Relaxed structures: BN

A uniaxial stress strained BN along [11-20]. Positive strain is tensile. The atoms and the rest of the lattice relaxed, so that the only stress is the imposed one.

BN (P63mc), -2.4% uniaxial strain along [11-20], relaxed in r2SCAN (VASP):
{"group": "Cmc2_1", "cell": {"a": 2.485, "b": 4.425, "c": 4.216}, "sites": [["B", "4a", 0, 0.3331, 0.5], ["N", "4a", 0, 0.3345, 0.1256]]}

BN (P63mc), -2.4% uniaxial strain along [11-20], relaxed in PBEsol (Quantum ESPRESSO):
{"group": "Cmc2_1", "cell": {"a": 2.481, "b": 4.418, "c": 4.209}, "sites": [["B", "4a", 0, 0.3334, 0.4998], ["N", "4a", 0, 0.3347, 0.1258]]}

BN (P63mc), -1.2% uniaxial strain along [11-20], relaxed in r2SCAN (VASP):
{"group": "Cmc2_1", "cell": {"a": 2.516, "b": 4.418, "c": 4.214}, "sites": [["B", "4a", 0, 0.3332, 0.5], ["N", "4a", 0, 0.3339, 0.1256]]}

BN (P63mc), -1.2% uniaxial strain along [11-20], relaxed in PBEsol (Quantum ESPRESSO):
{"group": "Cmc2_1", "cell": {"a": 2.512, "b": 4.411, "c": 4.207}, "sites": [["B", "4a", 0, 0.3333, 0.4999], ["N", "4a", 0, 0.334, 0.1257]]}

BN (P63mc), +1.2% uniaxial strain along [11-20], relaxed in r2SCAN (VASP):
{"group": "Cmc2_1", "cell": {"a": 2.577, "b": 4.404, "c": 4.209}, "sites": [["B", "4a", 0, 0.3335, 0.0001], ["N", "4a", 0, 0.3327, 0.6255]]}

BN (P63mc), +1.2% uniaxial strain along [11-20], relaxed in PBEsol (Quantum ESPRESSO):
{"group": "Cmc2_1", "cell": {"a": 2.573, "b": 4.396, "c": 4.202}, "sites": [["B", "4a", 0, 0.3334, 0.0001], ["N", "4a", 0, 0.3327, 0.6255]]}

BN (P63mc), +2.4% uniaxial strain along [11-20], relaxed in r2SCAN (VASP):
{"group": "Cmc2_1", "cell": {"a": 2.608, "b": 4.397, "c": 4.207}, "sites": [["B", "4a", 0, 0.3337, 0.0001], ["N", "4a", 0, 0.3322, 0.6255]]}

BN (P63mc), +2.4% uniaxial strain along [11-20], relaxed in PBEsol (Quantum ESPRESSO):
{"group": "Cmc2_1", "cell": {"a": 2.603, "b": 4.388, "c": 4.2}, "sites": [["B", "4a", 0, 0.3335, 0.0002], ["N", "4a", 0, 0.3321, 0.6254]]}

BN (P63mc), +2.4% uniaxial strain along [11-20], other dimensions held, relaxed in r2SCAN (VASP):
{"group": "Cmc2_1", "cell": {"a": 2.608, "b": 4.411, "c": 4.212}, "sites": [["B", "4a", 0, 0.3337, 0.0001], ["N", "4a", 0, 0.3324, 0.6255]]}

BN (P63mc), +2.4% uniaxial strain along [11-20], other dimensions held, relaxed in PBEsol (Quantum ESPRESSO):
{"group": "Cmc2_1", "cell": {"a": 2.603, "b": 4.403, "c": 4.204}, "sites": [["B", "4a", 0, 0.3335, 0.0002], ["N", "4a", 0, 0.3323, 0.6254]]}
